Crystal record: TiRu2 (I41/amd)

The starting structure is that of TiAl2 (I4_1/amd), with Al replaced by Ru.

Method
PBEsol: plane-wave DFT (VASP), gave the structure
PET-MAD-S 1.6: machine-learned potential, relaxed for itself

Computing times, on virtual CPUs of a shared server
Method | k-points | One run
PBEsol (VASP) | 8×8×8 | 3.2 min on 4 CPUs
PET-MAD-S 1.6 | n/a | under 1 s on 1 CPU
One run is the wall time to compute the 12-atom cell from scratch, at fixed geometry with those k-points, plus any analysis of its bands, orbitals and charges, which differs between methods.

The density of states is a broadened average over interpolated bands, and can be 20% or more from the value at the Fermi level itself.

Properties
Property | PBEsol | PET-MAD-S 1.6
Formation energy (eV/atom) | −0.259 | −0.314
Volume per atom (Å³) | 14.04 | 14.32
Bulk modulus (GPa) | n/a | 208
Density of states within 0.4 eV of E_F (states/eV per atom) | 1.09 | n/a

It has no band gap in PBEsol, and the states at the Fermi level are mainly Ru d.

Stability
At 0 K, PET-MAD-S 1.6 finds it unstable, with imaginary vibration in a supercell of 48 atoms (down to 45i cm⁻¹).

Structure
The crystal is tetragonal (I41/amd). Its primitive cell in POSCAR format:
TiRu2
1.0
0 -3.791 0
-3.791 0 0
1.8955 -1.8955 -11.7272
Ti Ru
4 8
Direct
0.6743 0.8257 0.6515
0.9243 0.0757 0.1515
0.8257 0.6743 0.3485
0.0757 0.9243 0.8485
0.4158 0.5842 0.1685
0.2488 0.7512 0.5023
0.7512 0.2488 0.4977
0.3342 0.1658 0.3315
0.1658 0.3342 0.6685
0.5012 0.9988 0.9977
0.9988 0.5012 0.0023
0.5842 0.4158 0.8315